Relaxed structures: Cd6S5Se

In Cd6S5Se, one Cd atom in 18 (site 3 of 6) was replaced by In or Bi. All runs used one cell of 36 atoms, in which the atoms and the lattice relaxed.

In substituting for Cd (site 3 of 6) in Cd6S5Se (P3m1), 1 in 18, relaxed in PBE (VASP):
{"group": "P31m", "cell": {"a": 7.345, "c": 20.797}, "sites": [["Cd", "1a", 0, 0, 0.1636], ["Cd", "1a", 0, 0, 0.8387], ["Cd", "2b", "1/3", "2/3", 0.1643], ["Cd", "2b", "1/3", "2/3", 0.4911], ["Cd", "2b", "1/3", "2/3", 0.838], ["Cd", "3c", 0, 0.6643, 0.3274], ["Cd", "3c", 0, 0.6663, 0.0011], ["Cd", "3c", 0, 0.6674, 0.676], ["In", "1a", 0, 0, 0.4941], ["S", "1a", 0, 0, 0.0401], ["S", "1a", 0, 0, 0.3711], ["S", "1a", 0, 0, 0.7134], ["S", "2b", "1/3", "2/3", 0.0405], ["S", "2b", "1/3", "2/3", 0.3688], ["S", "2b", "1/3", "2/3", 0.7127], ["S", "3c", 0, 0.6663, 0.8766], ["S", "3c", 0, 0.6674, 0.2045], ["Se", "3c", 0, 0.6677, 0.5432]]}

Bi substituting for Cd (site 3 of 6) in Cd6S5Se (P3m1), 1 in 18, relaxed in PBE (VASP):
{"group": "P31m", "cell": {"a": 7.35, "c": 21.029}, "sites": [["Bi", "1a", 0, 0, 0.5081], ["Cd", "1a", 0, 0, 0.1605], ["Cd", "1a", 0, 0, 0.836], ["Cd", "2b", "1/3", "2/3", 0.1596], ["Cd", "2b", "1/3", "2/3", 0.5107], ["Cd", "2b", "1/3", "2/3", 0.8386], ["Cd", "3c", 0, 0.6601, 0.6765], ["Cd", "3c", 0, 0.6659, 0.3195], ["Cd", "3c", 0, 0.6681, 0.999], ["S", "1a", 0, 0, 0.2848], ["S", "1a", 0, 0, 0.6422], ["S", "1a", 0, 0, 0.959], ["S", "2b", "1/3", "2/3", 0.2839], ["S", "2b", "1/3", "2/3", 0.6319], ["S", "2b", "1/3", "2/3", 0.9608], ["S", "3c", 0, 0.6645, 0.798], ["S", "3c", 0, 0.6672, 0.1221], ["Se", "3c", 0, 0.6519, 0.4518]]}
